Relaxed structures: Cd2AsI

In Cd2AsI, every I atom was replaced by Cl or Br. Each began in the structure of Cd2AsI, and the atoms and the lattice relaxed within its symmetry.

Cd2AsCl (P3m1), unstable to distortion according to a learned potential, relaxed in PBE+D3(BJ) (VASP):
{"group": "P3m1", "cell": {"a": 4.466, "c": 6.753}, "sites": [["As", "1a", 0, 0, 0.4102], ["Cd", "1a", 0, 0, 0.031], ["Cd", "1b", "1/3", "2/3", 0.4368], ["Cl", "1b", "1/3", "2/3", 0.8736]]}

Cd2AsBr (P3m1), relaxed in PBE+D3(BJ) (VASP):
{"group": "P3m1", "cell": {"a": 4.476, "c": 7.149}, "sites": [["As", "1a", 0, 0, 0.4068], ["Br", "1b", "1/3", "2/3", 0.8671], ["Cd", "1a", 0, 0, 0.0503], ["Cd", "1b", "1/3", "2/3", 0.4274]]}

Cd2AsBr (P3m1), held on the lattice of Cd2AsI, relaxed in PBE+D3(BJ) (VASP):
{"group": "P3m1", "cell": {"a": 4.502, "c": 7.561}, "sites": [["As", "1a", 0, 0, 0.3965], ["Br", "1b", "1/3", "2/3", 0.8779], ["Cd", "1a", 0, 0, 0.057], ["Cd", "1b", "1/3", "2/3", 0.4204]]}
